Computed properties of MgTlAsCl6 (P312)

This crystal was built from MgTlSbCl6 (P312) by replacing Sb by As.

Our DFT code relaxed the cell in HSE06, with our DFT code's soft PAW datasets, plane waves to 420 eV, Gaussian smearing of 0.02 eV. A copy was also relaxed with r2SCAN (our DFT code), rVV10+SOC (our DFT code) and the machine-learned potential PET-OMat-S.

Computing times, on virtual CPUs of a shared AMD EPYC server
Method | k-points | One run
HSE06 (our DFT code) | 5×5×4 | 69 s on 4 CPUs
r2SCAN (our DFT code) | 5×5×4 | 44 s on 1 CPU
rVV10+SOC (our DFT code) | 5×5×4 | 26 s on 2 CPUs
mBJ (VASP) | 5×5×4 | not given
rMS-RPBEl (VASP) | 5×5×4 | not given
RS-DDH (VASP) | 3×3×2 | not given
PET-OMat-S | n/a | under 1 s on 1 CPU
One run is the wall time to compute the 9-atom cell from scratch, at fixed geometry with those k-points, plus any analysis of its bands, orbitals and charges, which differs between methods. One run of RS-DDH (VASP) leaves out the run for its permittivity.

Property | HSE06 | r2SCAN | rVV10+SOC | PET-OMat-S
Band gap (eV) | 3.98 | 3.33 | 2.76 | n/a
Formation energy (eV/atom) | −1.208 | −1.318 | −1.310 | −1.336
Volume per atom (Å³) | 29.61 | 28.91 | 28.33 | 30.01
Bulk modulus (GPa) | n/a | n/a | 22 | 18
Harmonic-mean electron mass (m_e) | n/a | 1.554 | 0.958 | n/a
Harmonic-mean hole mass (m_e) | n/a | 1.55 | 1.70 | n/a
Shear modulus (GPa) | n/a | n/a | 8 | 7
Debye temperature from elasticity (K) | n/a | n/a | 169 | 163
Highest TO phonon at Γ (cm⁻¹) | 302 | 303 | 288 | 292

In HSE06 the gap is indirect. mBJ in the program VASP disagrees on the harmonic-mean electron mass, giving 2.586 m_e. rMS-RPBEl in the program VASP disagrees on the harmonic-mean hole mass, giving 2.48 m_e.

At 0 K, HSE06 finds no imaginary vibration at the zone centre.

Trigonal, P312 (No. 149), with a = 6.519 Å, c = 7.242 Å
Mg 1d (1/3, 2/3, 1/2)
Cl 6l (0.6301, 0.0012, 0.303)
As 1f (2/3, 1/3, 1/2)
Tl 1a (0, 0, 0)

Mg has 6 Cl at 2.51 Å; Tl has 6 Cl at 3.26 Å; As has 6 Cl at 2.50 Å.